Relaxed structures: Pt2Pd2GeSi

One point defect at a time was put into Pt2Pd2GeSi: Pt-on-Si antisite; Pt vacancy. The perfect cell has 24 atoms. Its lattice was held, and the atoms relaxed.

Pt2Pd2GeSi (Pmmm), relaxed in r2SCAN (VASP):
{"group": "Pmmm", "cell": {"a": 3.933, "b": 3.986, "c": 6.122}, "sites": [["Ge", "1h", 0.5, 0.5, 0.5], ["Pd", "2r", 0, 0.5, 0.239], ["Pt", "2s", 0.5, 0, 0.2404], ["Si", "1a", 0, 0, 0]]}

A neutral Pt-on-Si antisite in Pt2Pd2GeSi (Pmmm), 24-atom cell, relaxed in r2SCAN (VASP):
{"group": "Imm2", "cell": {"a": 7.972, "b": 12.244, "c": 7.865}, "sites": [["Ge", "8e", 0.2366, 0.2557, 0.2508], ["Pd", "8e", 0.2407, 0.1291, 0.498], ["Pd", "8e", 0.2485, 0.118, 0.0029], ["Pt", "2b", 0, 0.5, 0.9709], ["Pt", "4d", 0, 0.1166, 0.7516], ["Pt", "4d", 0, 0.1183, 0.2478], ["Pt", "4d", 0, 0.351, 0.7399], ["Pt", "4d", 0, 0.3858, 0.2595], ["Si", "2a", 0, 0, 0.5003], ["Si", "2a", 0, 0, 0], ["Si", "2b", 0, 0.5, 0.5284]]}

A neutral Pt-on-Si antisite in Pt2Pd2GeSi (Pmmm), 24-atom cell, relaxed in PBEsol (VASP):
{"group": "Imm2", "cell": {"a": 7.922, "b": 12.203, "c": 7.822}, "sites": [["Ge", "8e", 0.2357, 0.2558, 0.2507], ["Pd", "8e", 0.2413, 0.1286, 0.4978], ["Pd", "8e", 0.249, 0.1181, 0.0029], ["Pt", "2b", 0, 0.5, 0.97], ["Pt", "4d", 0, 0.117, 0.7515], ["Pt", "4d", 0, 0.1181, 0.2477], ["Pt", "4d", 0, 0.3505, 0.7412], ["Pt", "4d", 0, 0.3869, 0.2584], ["Si", "2a", 0, 0, 0.5005], ["Si", "2a", 0, 0, 0.9995], ["Si", "2b", 0, 0.5, 0.5302]]}

A neutral Pt vacancy in Pt2Pd2GeSi (Pmmm), 24-atom cell, relaxed in r2SCAN (VASP):
23
Lattice="7.8651 0 0 0 -7.9715 0 -3.9326 -3.9858 -6.1222" pbc="T T T"
Si -0.014 -7.972 -6.053
Si 3.946 -7.972 -6.053
Pd -0.049 -10.03 -4.665
Pd 3.982 -10.03 -4.665
Pd -0.049 -5.914 -4.665
Pd 3.982 -5.914 -4.665
Pt 1.966 -3.986 -4.728
Pt -1.966 -7.972 -4.577
Pt 1.966 -7.972 -4.608
Ge 1.966 -5.919 -3.09
Ge 5.899 -5.879 -3.058
Ge 1.966 -2.053 -3.09
Ge 5.899 -2.092 -3.058
Pt 5.899 -7.972 -1.555
Pt 1.966 -7.972 -1.503
Pd 0.008 -5.962 -1.466
Pd 3.925 -5.962 -1.466
Pd 0.008 -2.009 -1.466
Pd 3.925 -2.009 -1.466
Pt 1.966 -3.986 -1.402
Pt 5.899 -3.986 -1.384
Si 0.009 -7.972 -0.066
Si 3.923 -7.972 -0.066

A neutral Pt vacancy in Pt2Pd2GeSi (Pmmm), 24-atom cell, relaxed in PBEsol (VASP):
23
Lattice="7.8216 0 0 0 -7.9219 0 -3.9108 -3.9609 -6.1015" pbc="T T T"
Si -0.015 -7.922 -6.025
Si 3.926 -7.922 -6.025
Pt 1.955 -3.961 -4.735
Pd -0.044 -9.965 -4.649
Pd 3.955 -9.965 -4.649
Pt 1.955 -7.922 -4.581
Pd -0.044 -5.879 -4.649
Pd 3.955 -5.879 -4.649
Pt -1.955 -7.922 -4.541
Ge 1.955 -5.864 -3.078
Ge -1.955 -5.82 -3.057
Ge -1.955 -2.102 -3.057
Ge 1.955 -2.058 -3.078
Pt 5.866 -7.922 -1.556
Pt 1.955 -7.922 -1.531
Pd 0.006 -5.924 -1.461
Pd 3.905 -5.924 -1.461
Pd 0.006 -1.998 -1.461
Pd 3.905 -1.998 -1.461
Pt 1.955 -3.961 -1.384
Pt 5.866 -3.961 -1.364
Si 0.03 -7.922 -0.066
Si 3.881 -7.922 -0.066
